Relaxed structures: Ga2Te5

In Ga2Te5, one Te atom in 20 (4-fold site) was replaced by Na or Zr. All runs used one cell of 28 atoms, in which the atoms and the lattice relaxed.

Na substituting for Te (4-fold site) in Ga2Te5 (I4/m), 1 in 20, relaxed in r2SCAN (VASP):
{"group": "I4/m", "cell": {"a": 11.535, "c": 13.812}, "sites": [["Ga", "16i", 0.2467, 0.7472, 0.3769], ["Na", "2a", 0, 0, 0], ["Te", "2b", 0, 0, 0.5], ["Te", "4d", 0, 0.5, 0.25], ["Te", "8h", 0.0753, 0.2636, 0], ["Te", "8h", 0.0761, 0.252, 0.5], ["Te", "16i", 0.0764, 0.7525, 0.2477]]}

Na substituting for Te (4-fold site) in Ga2Te5 (I4/m), 1 in 20, relaxed in PBEsol (GPAW):
{"group": "I4/m", "cell": {"a": 11.133, "c": 13.59}, "sites": [["Ga", "16i", 0.2451, 0.2524, 0.123], ["Na", "2a", 0, 0, 0], ["Te", "2b", 0, 0, 0.5], ["Te", "4d", 0, 0.5, 0.25], ["Te", "8h", 0.0647, 0.2738, 0], ["Te", "8h", 0.0704, 0.261, 0.5], ["Te", "16i", 0.0683, 0.7612, 0.2487]]}
